Relaxed structures: PbSi2Ge3

The Si and Pb atoms of PbSi2Ge3 were arranged in different patterns on the sites that they share. All patterns used one cell of 12 atoms with 6 of these sites, and the atoms and the lattice relaxed.

PbSi2Ge3 (C222), relaxed in r2SCAN (VASP):
{"group": "C222", "cell": {"a": 5.769, "b": 17.327, "c": 5.812}, "sites": [["Ge", "4k", 0.25, 0.25, 0.7049], ["Ge", "8l", 0.2341, 0.0772, 0.2583], ["Pb", "4g", 0, 0.3325, 0], ["Si", "2a", 0, 0, 0], ["Si", "2c", 0, 0.5, 0.5], ["Si", "4h", 0, 0.1614, 0.5]]}

PbSi2Ge3 (C222), relaxed in PBEsol (GPAW):
{"group": "C222", "cell": {"a": 5.77, "b": 17.333, "c": 5.811}, "sites": [["Ge", "4k", 0.25, 0.25, 0.7054], ["Ge", "8l", 0.235, 0.0773, 0.2579], ["Pb", "4g", 0, 0.3322, 0], ["Si", "2a", 0, 0, 0], ["Si", "2c", 0, 0.5, 0.5], ["Si", "4h", 0, 0.1612, 0.5]]}

PbSi2Ge3 (F222), relaxed in r2SCAN (VASP):
{"group": "F222", "cell": {"a": 5.756, "b": 5.757, "c": 17.597}, "sites": [["Ge", "4c", 0.25, 0.25, 0.25], ["Ge", "8h", 0.25, 0.25, 0.5976], ["Pb", "4b", 0, 0, 0.5], ["Si", "8g", 0, 0, 0.173]]}

PbSi2Ge3 (started in F222), relaxed in PBEsol (GPAW):
{"group": "I-4m2", "cell": {"a": 4.074, "c": 17.596}, "sites": [["Ge", "2d", 0, 0.5, 0.75], ["Ge", "4f", 0, 0.5, 0.0972], ["Pb", "2a", 0, 0, 0], ["Si", "4e", 0, 0, 0.3271]]}
